Trigonal SnCd3O4 from first principles

SnCd3O4 was modelled from MgZn3O4 (P3m1; itself made from ZnO by substitution) by replacing Mg by Sn, then replacing Zn by Cd.

Method
Structure relaxed by PBEsol in the program VASP. Relaxed separately: the machine-learned potential PET-OMat-S.

Computing times, on virtual CPUs of a shared server
Method | k-points | One run
PBEsol (VASP) | 13×13×3 | 2 min on 2 CPUs
LAK (VASP) | 13×13×3 | 10 min on 2 CPUs
PET-OMat-S | n/a | under 1 s on 1 CPU
One run is the wall time to compute the 8-atom cell from scratch, at fixed geometry with those k-points, plus any analysis of its bands, orbitals and charges, which differs between methods.

An atom moved by 1.1 Å as the cell relaxed, so its bonds may not be those that it was built with. A machine-learned potential finds that this structure, once disturbed, distorts and gains at least 52 meV per atom. The density of states is a broadened average over interpolated bands, and can be 20% or more from the value at the Fermi level itself.

Structure
data_SnCd3O4
_symmetry_space_group_name_H-M 'P3m1'
_symmetry_Int_Tables_number 156
_cell_length_a 3.743
_cell_length_b 3.743
_cell_length_c 10.905
_cell_angle_alpha 90
_cell_angle_beta 90
_cell_angle_gamma 120
loop_
_atom_site_label
_atom_site_fract_x
_atom_site_fract_y
_atom_site_fract_z
O1 0.3333 0.6667 0.4307
O2 0 0 0.2559
O3 0.3333 0.6667 0.9402
O4 0 0 0.6873
Sn1 0.3333 0.6667 0.2377
Cd1 0 0 0.9882
Cd2 0.3333 0.6667 0.7351
Cd3 0 0 0.4855

Properties
Formation energy (eV/atom): PBEsol gives −1.030
Volume per atom (Å³): PBEsol gives 16.54, PET-OMat-S gives 17.41
Density of states at E_F (states/eV per atom): PBEsol gives 0.16

It has no band gap in PBEsol, and the states at the Fermi level are mainly O p and Sn s.

Stability
At 0 K, PET-OMat-S finds a vibration that is very soft or unstable.